Relaxed structures: TiH2

A uniaxial stress strained TiH2 along [111]. Positive strain is tensile. The atoms and the rest of the lattice relaxed, so that the only stress is the imposed one.

TiH2 (Fm-3m), -2.4% uniaxial strain along [111], relaxed in r2SCAN (VASP):
{"group": "R-3m", "cell": {"a": 3.16, "c": 7.454}, "sites": [["H", "6c", 0, 0, 0.2534], ["Ti", "3a", 0, 0, 0]]}

TiH2 (Fm-3m), -2.4% uniaxial strain along [111], relaxed in PBEsol (VASP):
{"group": "R-3m", "cell": {"a": 3.133, "c": 7.397}, "sites": [["H", "6c", 0, 0, 0.2537], ["Ti", "3a", 0, 0, 0]]}

TiH2 (Fm-3m), -2.4% uniaxial strain along [111], relaxed in SCAN (VASP):
{"group": "R-3m", "cell": {"a": 3.146, "c": 7.419}, "sites": [["H", "6c", 0, 0, 0.2537], ["Ti", "3a", 0, 0, 0]]}

TiH2 (Fm-3m), -2.4% uniaxial strain along [111], relaxed in LDA (CP2K):
{"group": "R-3m", "cell": {"a": 3.103, "c": 7.328}, "sites": [["H", "6c", 0, 0, 0.2537], ["Ti", "3a", 0, 0, 0]]}

TiH2 (Fm-3m), -1.2% uniaxial strain along [111], relaxed in r2SCAN (VASP):
{"group": "R-3m", "cell": {"a": 3.142, "c": 7.546}, "sites": [["H", "6c", 0, 0, 0.2518], ["Ti", "3a", 0, 0, 0]]}

TiH2 (Fm-3m), -1.2% uniaxial strain along [111], relaxed in PBEsol (VASP):
{"group": "R-3m", "cell": {"a": 3.115, "c": 7.488}, "sites": [["H", "6c", 0, 0, 0.2519], ["Ti", "3a", 0, 0, 0]]}

TiH2 (Fm-3m), -1.2% uniaxial strain along [111], relaxed in SCAN (VASP):
{"group": "R-3m", "cell": {"a": 3.125, "c": 7.51}, "sites": [["H", "6c", 0, 0, 0.2518], ["Ti", "3a", 0, 0, 0]]}

TiH2 (Fm-3m), -1.2% uniaxial strain along [111], relaxed in LDA (CP2K):
{"group": "R-3m", "cell": {"a": 3.085, "c": 7.418}, "sites": [["H", "6c", 0, 0, 0.2518], ["Ti", "3a", 0, 0, 0]]}

TiH2 (Fm-3m), +1.2% uniaxial strain along [111], relaxed in r2SCAN (VASP):
{"group": "R-3m", "cell": {"a": 3.095, "c": 7.729}, "sites": [["H", "6c", 0, 0, 0.2483], ["Ti", "3a", 0, 0, 0]]}

TiH2 (Fm-3m), +1.2% uniaxial strain along [111], relaxed in PBEsol (VASP):
{"group": "R-3m", "cell": {"a": 3.074, "c": 7.67}, "sites": [["H", "6c", 0, 0, 0.2482], ["Ti", "3a", 0, 0, 0]]}

TiH2 (Fm-3m), +1.2% uniaxial strain along [111], relaxed in SCAN (VASP):
{"group": "R-3m", "cell": {"a": 3.079, "c": 7.693}, "sites": [["H", "6c", 0, 0, 0.2481], ["Ti", "3a", 0, 0, 0]]}

TiH2 (Fm-3m), +1.2% uniaxial strain along [111], relaxed in LDA (CP2K):
{"group": "R-3m", "cell": {"a": 3.045, "c": 7.598}, "sites": [["H", "6c", 0, 0, 0.2482], ["Ti", "3a", 0, 0, 0]]}

TiH2 (Fm-3m), +2.4% uniaxial strain along [111], relaxed in r2SCAN (VASP):
{"group": "R-3m", "cell": {"a": 3.078, "c": 7.821}, "sites": [["H", "6c", 0, 0, 0.2469], ["Ti", "3a", 0, 0, 0]]}

TiH2 (Fm-3m), +2.4% uniaxial strain along [111], relaxed in PBEsol (VASP):
{"group": "R-3m", "cell": {"a": 3.058, "c": 7.761}, "sites": [["H", "6c", 0, 0, 0.2466], ["Ti", "3a", 0, 0, 0]]}

TiH2 (Fm-3m), +2.4% uniaxial strain along [111], relaxed in SCAN (VASP):
{"group": "R-3m", "cell": {"a": 3.061, "c": 7.784}, "sites": [["H", "6c", 0, 0, 0.2464], ["Ti", "3a", 0, 0, 0]]}

TiH2 (Fm-3m), +2.4% uniaxial strain along [111], relaxed in LDA (CP2K):
{"group": "R-3m", "cell": {"a": 3.028, "c": 7.688}, "sites": [["H", "6c", 0, 0, 0.2466], ["Ti", "3a", 0, 0, 0]]}

TiH2 (Fm-3m), +2.4% uniaxial strain along [111], other dimensions held, relaxed in r2SCAN (VASP):
{"group": "R-3m", "cell": {"a": 3.118, "c": 7.821}, "sites": [["H", "6c", 0, 0, 0.2481], ["Ti", "3a", 0, 0, 0]]}

TiH2 (Fm-3m), +2.4% uniaxial strain along [111], other dimensions held, relaxed in PBEsol (VASP):
{"group": "R-3m", "cell": {"a": 3.094, "c": 7.761}, "sites": [["H", "6c", 0, 0, 0.2478], ["Ti", "3a", 0, 0, 0]]}

TiH2 (Fm-3m), +2.4% uniaxial strain along [111], other dimensions held, relaxed in SCAN (VASP):
{"group": "R-3m", "cell": {"a": 3.103, "c": 7.784}, "sites": [["H", "6c", 0, 0, 0.2478], ["Ti", "3a", 0, 0, 0]]}

TiH2 (Fm-3m), +2.4% uniaxial strain along [111], other dimensions held, relaxed in LDA (CP2K):
{"group": "R-3m", "cell": {"a": 3.065, "c": 7.688}, "sites": [["H", "6c", 0, 0, 0.2478], ["Ti", "3a", 0, 0, 0]]}
